Relaxed structures: In3AlP3Sb

One point defect at a time was put into In3AlP3Sb: Al vacancy; P-on-Al antisite; Sb vacancy. The perfect cell has 32 atoms. Its lattice was held, and the atoms relaxed.

In3AlP3Sb (R3m), relaxed in r2SCAN (VASP):
{"group": "R3m", "cell": {"a": 4.205, "c": 41.511}, "sites": [["Al", "3a", 0, 0, 0.9986], ["In", "3a", 0, 0, 0.2542], ["In", "3a", 0, 0, 0.5061], ["In", "3a", 0, 0, 0.7423], ["P", "3a", 0, 0, 0.0554], ["P", "3a", 0, 0, 0.3162], ["P", "3a", 0, 0, 0.5672], ["Sb", "3a", 0, 0, 0.81]]}

In3AlP3Sb (R3m), relaxed in PBEsol (VASP):
{"group": "R3m", "cell": {"a": 4.189, "c": 41.336}, "sites": [["Al", "3a", 0, 0, 0.0018], ["In", "3a", 0, 0, 0.258], ["In", "3a", 0, 0, 0.4936], ["In", "3a", 0, 0, 0.7457], ["P", "3a", 0, 0, 0.4326], ["P", "3a", 0, 0, 0.6836], ["P", "3a", 0, 0, 0.9446], ["Sb", "3a", 0, 0, 0.1901]]}

A neutral Al vacancy in In3AlP3Sb (R3m), 32-atom cell, spin-polarized, relaxed in r2SCAN (VASP):
{"group": "R3m", "cell": {"a": 8.409, "c": 41.511}, "sites": [["Al", "9b", 0.1678, 0.3356, 0.3333], ["In", "3a", 0, 0, 0.2562], ["In", "3a", 0, 0, 0.5047], ["In", "3a", 0, 0, 0.741], ["In", "9b", 0.0052, 0.5026, 0.2555], ["In", "9b", 0.0188, 0.5094, 0.7394], ["In", "9b", 0.1673, 0.3346, 0.8415], ["P", "3a", 0, 0, 0.0463], ["P", "3a", 0, 0, 0.3178], ["P", "3a", 0, 0, 0.5651], ["P", "9b", 0.0005, 0.5002, 0.5689], ["P", "9b", 0.0027, 0.5014, 0.0567], ["P", "9b", 0.0342, 0.5171, 0.3162], ["Sb", "3a", 0, 0, 0.8102], ["Sb", "9b", 0.006, 0.503, 0.8086]]}

A neutral Al vacancy in In3AlP3Sb (R3m), 32-atom cell, spin-polarized, relaxed in PBEsol (VASP):
{"group": "R3m", "cell": {"a": 8.378, "c": 41.336}, "sites": [["Al", "9b", 0.0081, 0.504, 0.0015], ["In", "3a", 0, 0, 0.2601], ["In", "3a", 0, 0, 0.4938], ["In", "3a", 0, 0, 0.7432], ["In", "9b", 0.0015, 0.5008, 0.491], ["In", "9b", 0.1683, 0.3367, 0.0758], ["In", "9b", 0.177, 0.3539, 0.5958], ["P", "3a", 0, 0, 0.4332], ["P", "3a", 0, 0, 0.6818], ["P", "3a", 0, 0, 0.9576], ["P", "9b", 0.1672, 0.3344, 0.764], ["P", "9b", 0.168, 0.336, 0.2772], ["P", "9b", 0.1723, 0.3446, 0.0151], ["Sb", "3a", 0, 0, 0.1904], ["Sb", "9b", 0.1697, 0.3394, 0.5256]]}

A neutral P-on-Al antisite in In3AlP3Sb (R3m), 32-atom cell, relaxed in r2SCAN (VASP):
{"group": "R3m", "cell": {"a": 8.409, "c": 41.511}, "sites": [["Al", "9b", 0.1686, 0.3373, 0.3325], ["In", "3a", 0, 0, 0.2555], ["In", "3a", 0, 0, 0.5042], ["In", "3a", 0, 0, 0.7437], ["In", "9b", 0.0015, 0.5007, 0.741], ["In", "9b", 0.0029, 0.5014, 0.2549], ["In", "9b", 0.1675, 0.3349, 0.8403], ["P", "3a", 0, 0, 0.0499], ["P", "3a", 0, 0, 0.3174], ["P", "3a", 0, 0, 0.5658], ["P", "3a", 0, 0, 0.9955], ["P", "9b", 0.0162, 0.5081, 0.317], ["P", "9b", 0.1667, 0.3335, 0.9015], ["P", "9b", 0.1677, 0.3354, 0.3892], ["Sb", "3a", 0, 0, 0.8114], ["Sb", "9b", 0.0049, 0.5025, 0.8092]]}

A neutral P-on-Al antisite in In3AlP3Sb (R3m), 32-atom cell, relaxed in PBEsol (VASP):
{"group": "R3m", "cell": {"a": 8.378, "c": 41.336}, "sites": [["Al", "9b", 0.0035, 0.5017, 0.0011], ["In", "3a", 0, 0, 0.2567], ["In", "3a", 0, 0, 0.4956], ["In", "3a", 0, 0, 0.7444], ["In", "9b", 0.0016, 0.5008, 0.4927], ["In", "9b", 0.1679, 0.3358, 0.5928], ["In", "9b", 0.1681, 0.3361, 0.0782], ["P", "3a", 0, 0, 0.0052], ["P", "3a", 0, 0, 0.4339], ["P", "3a", 0, 0, 0.6824], ["P", "3a", 0, 0, 0.9504], ["P", "9b", 0, 0.5, 0.4316], ["P", "9b", 0.002, 0.501, 0.944], ["P", "9b", 0.173, 0.346, 0.0161], ["Sb", "3a", 0, 0, 0.1888], ["Sb", "9b", 0.1694, 0.3388, 0.5244]]}

A neutral Sb vacancy in In3AlP3Sb (R3m), 32-atom cell, spin-polarized, relaxed in r2SCAN (VASP):
{"group": "R3m", "cell": {"a": 8.409, "c": 41.511}, "sites": [["Al", "3a", 0, 0, 0.9992], ["Al", "9b", 0.0032, 0.5016, 0.9985], ["In", "3a", 0, 0, 0.2505], ["In", "3a", 0, 0, 0.504], ["In", "3a", 0, 0, 0.7314], ["In", "9b", 0.0009, 0.5005, 0.2543], ["In", "9b", 0.0059, 0.503, 0.746], ["In", "9b", 0.0712, 0.5356, 0.5044], ["P", "3a", 0, 0, 0.0561], ["P", "3a", 0, 0, 0.3147], ["P", "3a", 0, 0, 0.5664], ["P", "9b", 0.0007, 0.5004, 0.3168], ["P", "9b", 0.0053, 0.5027, 0.5663], ["P", "9b", 0.0091, 0.5045, 0.0562], ["Sb", "9b", 0.017, 0.5085, 0.8135]]}

A neutral Sb vacancy in In3AlP3Sb (R3m), 32-atom cell, spin-polarized, relaxed in PBEsol (VASP):
{"group": "R3m", "cell": {"a": 8.378, "c": 41.336}, "sites": [["Al", "3a", 0, 0, 0.0012], ["Al", "9b", 0.1683, 0.3367, 0.3349], ["In", "3a", 0, 0, 0.2698], ["In", "3a", 0, 0, 0.4966], ["In", "3a", 0, 0, 0.7495], ["In", "9b", 0.1677, 0.3353, 0.0789], ["In", "9b", 0.17, 0.34, 0.5873], ["In", "9b", 0.2027, 0.4054, 0.8287], ["P", "3a", 0, 0, 0.434], ["P", "3a", 0, 0, 0.6855], ["P", "3a", 0, 0, 0.944], ["P", "9b", 0.1672, 0.3345, 0.0164], ["P", "9b", 0.1695, 0.3389, 0.767], ["P", "9b", 0.1719, 0.3438, 0.2769], ["Sb", "9b", 0.1768, 0.3536, 0.5196]]}
